Relaxed structures: K2TaNbO6

In K2TaNbO6, every Ta atom was replaced by V, Sb or Bi. Each began in the structure of K2TaNbO6, and the atoms and the lattice relaxed within its symmetry.

K2VNbO6 (Fm-3m), held on the lattice of K2TaNbO6, relaxed in PBE (Quantum ESPRESSO):
{"group": "Fm-3m", "cell": {"a": 8.051}, "sites": [["K", "8c", 0.25, 0.25, 0.25], ["Nb", "4a", 0, 0, 0], ["O", "24e", 0, 0, 0.2558], ["V", "4b", 0, 0, 0.5]]}
